Relaxed structures: ZrRuO4

In ZrRuO4, one Ru atom in 4 was replaced by Nb or Bi. All runs used one cell of 24 atoms, in which the atoms and the lattice relaxed.

Nb substituting for Ru in ZrRuO4 (Cmmm), 1 in 4, spin-polarized, relaxed in PBE:
{"group": "Pmmm", "cell": {"a": 6.399, "b": 6.721, "c": 6.793}, "sites": [["Nb", "1a", 0, 0, 0], ["O", "2m", 0, 0.2996, 0], ["O", "2n", 0, 0.2009, 0.5], ["O", "2o", 0.5, 0.2992, 0], ["O", "2p", 0.5, 0.2013, 0.5], ["O", "4w", 0.2407, 0, 0.1878], ["O", "4x", 0.2503, 0.5, 0.3167], ["Ru", "1b", 0.5, 0, 0], ["Ru", "1g", 0, 0.5, 0.5], ["Ru", "1h", 0.5, 0.5, 0.5], ["Zr", "2j", 0.2509, 0, 0.5], ["Zr", "2k", 0.2535, 0.5, 0]]}

Bi substituting for Ru in ZrRuO4 (Cmmm), 1 in 4, spin-polarized, relaxed in PBE:
{"group": "Pmmm", "cell": {"a": 6.503, "b": 6.818, "c": 6.826}, "sites": [["Bi", "1a", 0, 0, 0], ["O", "2m", 0, 0.3193, 0], ["O", "2n", 0, 0.1985, 0.5], ["O", "2o", 0.5, 0.2983, 0], ["O", "2p", 0.5, 0.2048, 0.5], ["O", "4w", 0.2822, 0, 0.1965], ["O", "4x", 0.2494, 0.5, 0.3197], ["Ru", "1b", 0.5, 0, 0], ["Ru", "1g", 0, 0.5, 0.5], ["Ru", "1h", 0.5, 0.5, 0.5], ["Zr", "2j", 0.2533, 0, 0.5], ["Zr", "2k", 0.253, 0.5, 0]]}
